Relaxed structures: MgPb4S5

In MgPb4S5, a fraction x of the S atoms was replaced by Se. Every composition used one cell of 10 atoms with 5 of these sites, and the atoms and the lattice relaxed.

MgPb4S5 (Immm), relaxed in PBEsol:
{"group": "Immm", "cell": {"a": 4.034, "b": 5.826, "c": 20.577}, "sites": [["Mg", "2a", 0, 0, 0], ["Pb", "4i", 0, 0, 0.1959], ["Pb", "4i", 0, 0, 0.4025], ["S", "2d", 0, 0.5, 0], ["S", "4j", 0, 0.5, 0.2043], ["S", "4j", 0, 0.5, 0.4158]]}

MgPb4Se2S3 (Imm2), unstable to distortion according to a learned potential, relaxed in r2SCAN:
{"group": "Imm2", "cell": {"a": 4.118, "b": 6.002, "c": 21.183}, "sites": [["Mg", "2a", 0, 0, 0.0062], ["Pb", "2a", 0, 0, 0.1989], ["Pb", "2a", 0, 0, 0.4024], ["Pb", "2a", 0, 0, 0.5923], ["Pb", "2a", 0, 0, 0.8044], ["S", "2b", 0, 0.5, 0.5841], ["S", "2b", 0, 0.5, 0.7954], ["S", "2b", 0, 0.5, 0.9982], ["Se", "2b", 0, 0.5, 0.2018], ["Se", "2b", 0, 0.5, 0.4163]]}

MgPb4Se3S2 (Immm), relaxed in r2SCAN:
{"group": "Immm", "cell": {"a": 4.163, "b": 6.004, "c": 21.279}, "sites": [["Mg", "2a", 0, 0, 0], ["Pb", "4i", 0, 0, 0.1909], ["Pb", "4i", 0, 0, 0.4014], ["S", "4j", 0, 0.5, 0.4173], ["Se", "2d", 0, 0.5, 0], ["Se", "4j", 0, 0.5, 0.2062]]}

MgPb4Se4S (Immm), unstable to distortion according to a learned potential, relaxed in r2SCAN:
{"group": "Immm", "cell": {"a": 4.178, "b": 6.098, "c": 21.455}, "sites": [["Mg", "2a", 0, 0, 0], ["Pb", "4i", 0, 0, 0.1976], ["Pb", "4i", 0, 0, 0.4069], ["S", "2d", 0, 0.5, 0], ["Se", "4j", 0, 0.5, 0.2019], ["Se", "4j", 0, 0.5, 0.4153]]}

MgPb4Se5 (Immm), relaxed in r2SCAN:
{"group": "Immm", "cell": {"a": 4.231, "b": 6.105, "c": 21.542}, "sites": [["Mg", "2a", 0, 0, 0], ["Pb", "4i", 0, 0, 0.1964], ["Pb", "4i", 0, 0, 0.4024], ["Se", "2d", 0, 0.5, 0], ["Se", "4j", 0, 0.5, 0.2038], ["Se", "4j", 0, 0.5, 0.4147]]}
